Crystal record: Lu2VPO8 (I-4m2)

Lu2VPO8 was modelled from LuPO4 (I41/amd) by replacing 50% of the P by V in an ordered pattern.

How was it computed?
We optimised the atoms and lattice with plane-wave PBEsol in VASP, keeping the symmetry. We then ran the hybrid HSE03 (VASP) on the result. For comparison we relaxed it with the machine-learned potential PET-OMAD-S.

Computing times, on virtual CPUs of a shared Intel Xeon server
Method | k-points | One run
PBEsol (VASP) | 5×5×5 | 2.9 min on 1 CPU
r2SCAN (VASP) | 5×5×5 | 4.9 min on 1 CPU
HSE03 (VASP) | 3×3×3 | 6.9 min on 8 CPUs
PET-OMAD-S | n/a | under 1 s on 1 CPU
One run is the wall time to compute the 12-atom cell from scratch, at fixed geometry with those k-points, plus any analysis of its bands, orbitals and charges, which differs between methods.

The formation energy's elemental references include orthorhombic P. The thermal expansion is from quasi-harmonic theory to first order, for the perfect crystal. Against 85 measured crystals, PBEsol's mean coefficient was typically 8% off in insulators and 12% in metals, mostly too low, and one time in ten a quarter off or more. The phonons were computed in supercells, with k-meshes of their own.

Where are the atoms?
The crystal is tetragonal (I-4m2). Its primitive cell in extended XYZ format, in Å:
12
Lattice="-3.4596 3.4596 3.034 3.4596 -3.4596 3.034 3.4596 3.4596 -3.034" pbc="T T T"
O 0 1.213 2.062
O 2.162 0 0.414
O 4.758 0 0.414
O 3.46 2.247 -0.972
O 1.213 0 4.006
O 3.46 -1.298 2.62
O 3.46 1.298 2.62
O 2.247 3.46 0.972
V 3.46 0 1.517
P 0 0 3.034
Lu 0 0 0
Lu 0 3.46 1.517

What does the calculation predict?
Property | Method and value
Band gap (eV) | PBEsol gives 3.06, HSE03 gives 4.36
Formation energy (eV/atom) | PBEsol gives −3.079
Volume per atom (Å³) | PBEsol gives 12.10, PET-OMAD-S gives 12.21
Mean linear thermal expansion coefficient at 300 K (10⁻⁶/K) | PBEsol gives 4.14

In PBEsol the gap is direct; the valence edge is mainly O p; the conduction edge is mainly V d.

What is known of its stability?
At 0 K, PBEsol finds no imaginary vibration at the zone centre. Its PBEsol energy of mixing from LuPO4 and LuVO4 in the I41/amd structure is +6 meV/atom.